Relaxed structures: Zr3CN

In Zr3CN, every C atom was replaced by B or O. Each began in the structure of Zr3CN, and the atoms and the lattice relaxed within its symmetry.

Zr3CN (R-3), relaxed in SOGGA (VASP):
{"group": "R-3", "cell": {"a": 5.642, "c": 15.781}, "sites": [["C", "6c", 0, 0, 0.3396], ["N", "6c", 0, 0, 0.1619], ["Zr", "18f", 0.0034, 0.6776, 0.75]]}

Zr3CN (R-3), relaxed in r2SCAN+SOC (our DFT code):
{"group": "R-3", "cell": {"a": 5.697, "c": 15.972}, "sites": [["C", "6c", 0, 0, 0.3398], ["N", "6c", 0, 0, 0.1616], ["Zr", "18f", 0.0033, 0.678, 0.7497]]}

Zr3CN (R-3), relaxed in HSE06 (our DFT code):
{"group": "R-3", "cell": {"a": 5.668, "c": 15.923}, "sites": [["C", "6c", 0, 0, 0.3398], ["N", "6c", 0, 0, 0.162], ["Zr", "18f", 0.0035, 0.6792, 0.7495]]}

Zr3CN (R-3), relaxed in HISS (our DFT code):
{"group": "R-3", "cell": {"a": 5.657, "c": 15.936}, "sites": [["C", "6c", 0, 0, 0.3396], ["N", "6c", 0, 0, 0.1622], ["Zr", "18f", 0.0034, 0.324, 0.7492]]}

Zr3BN (R-3), relaxed in PBEsol (our DFT code):
{"group": "R-3", "cell": {"a": 5.744, "c": 16.088}, "sites": [["B", "6c", 0, 0, 0.3416], ["N", "6c", 0, 0, 0.163], ["Zr", "18f", 0.0039, 0.3495, 0.4194]]}

Zr3BN (R-3), relaxed in r2SCAN+SOC (our DFT code):
{"group": "R-3", "cell": {"a": 5.791, "c": 16.261}, "sites": [["B", "6c", 0, 0, 0.3418], ["N", "6c", 0, 0, 0.1624], ["Zr", "18f", 0.0049, 0.6547, 0.419]]}

Zr3BN (R-3), relaxed in HSE06 (our DFT code):
{"group": "R-3", "cell": {"a": 5.768, "c": 16.184}, "sites": [["B", "6c", 0, 0, 0.3416], ["N", "6c", 0, 0, 0.1625], ["Zr", "18f", 0.0053, 0.6546, 0.4191]]}

Zr3BN (R-3), relaxed in HISS (our DFT code):
{"group": "R-3", "cell": {"a": 5.759, "c": 16.192}, "sites": [["B", "6c", 0, 0, 0.3417], ["N", "6c", 0, 0, 0.1623], ["Zr", "18f", 0.0057, 0.3511, 0.4188]]}

Zr3ON (R-3), relaxed in SOGGA (VASP):
{"group": "R-3", "cell": {"a": 5.576, "c": 15.576}, "sites": [["N", "6c", 0, 0, 0.1631], ["O", "6c", 0, 0, 0.3388], ["Zr", "18f", 0.0039, 0.6744, 0.7513]]}

Zr3ON (R-3), relaxed in r2SCAN+SOC (our DFT code):
{"group": "R-3", "cell": {"a": 5.642, "c": 15.698}, "sites": [["N", "6c", 0, 0, 0.1629], ["O", "6c", 0, 0, 0.3386], ["Zr", "18f", 0.0034, 0.6628, 0.4182]]}

Zr3ON (R-3), relaxed in HSE06 (our DFT code):
{"group": "R-3", "cell": {"a": 5.62, "c": 15.615}, "sites": [["N", "6c", 0, 0, 0.1629], ["O", "6c", 0, 0, 0.3385], ["Zr", "18f", 0.0038, 0.3409, 0.4184]]}

Zr3ON (R-3), relaxed in HISS (our DFT code):
{"group": "R-3", "cell": {"a": 5.617, "c": 15.595}, "sites": [["N", "6c", 0, 0, 0.163], ["O", "6c", 0, 0, 0.3381], ["Zr", "18f", 0.0035, 0.3408, 0.4186]]}

Zr3BN (R-3), held on the lattice of Zr3CN, relaxed in r2SCAN (our DFT code):
{"group": "R-3", "cell": {"a": 5.697, "c": 15.972}, "sites": [["B", "6c", 0, 0, 0.3413], ["N", "6c", 0, 0, 0.1631], ["Zr", "18f", 0.0028, 0.6554, 0.4189]]}

Zr3BN (R-3), held on the lattice of Zr3CN, relaxed in PBEsol (our DFT code):
{"group": "R-3", "cell": {"a": 5.653, "c": 15.799}, "sites": [["B", "6c", 0, 0, 0.3408], ["N", "6c", 0, 0, 0.1639], ["Zr", "18f", 0.0016, 0.3464, 0.4193]]}

Zr3BN (R-3), held on the lattice of Zr3CN, relaxed in r2SCAN+SOC (our DFT code):
{"group": "R-3", "cell": {"a": 5.697, "c": 15.972}, "sites": [["B", "6c", 0, 0, 0.3413], ["N", "6c", 0, 0, 0.1631], ["Zr", "18f", 0.0028, 0.6554, 0.4189]]}

Zr3BN (R-3), held on the lattice of Zr3CN, relaxed in HSE06 (our DFT code):
{"group": "R-3", "cell": {"a": 5.667, "c": 15.924}, "sites": [["B", "6c", 0, 0, 0.3409], ["N", "6c", 0, 0, 0.1632], ["Zr", "18f", 0.0031, 0.3478, 0.4191]]}

Zr3BN (R-3), held on the lattice of Zr3CN, relaxed in HISS (our DFT code):
{"group": "R-3", "cell": {"a": 5.656, "c": 15.935}, "sites": [["B", "6c", 0, 0, 0.341], ["N", "6c", 0, 0, 0.163], ["Zr", "18f", 0.0036, 0.6555, 0.4187]]}
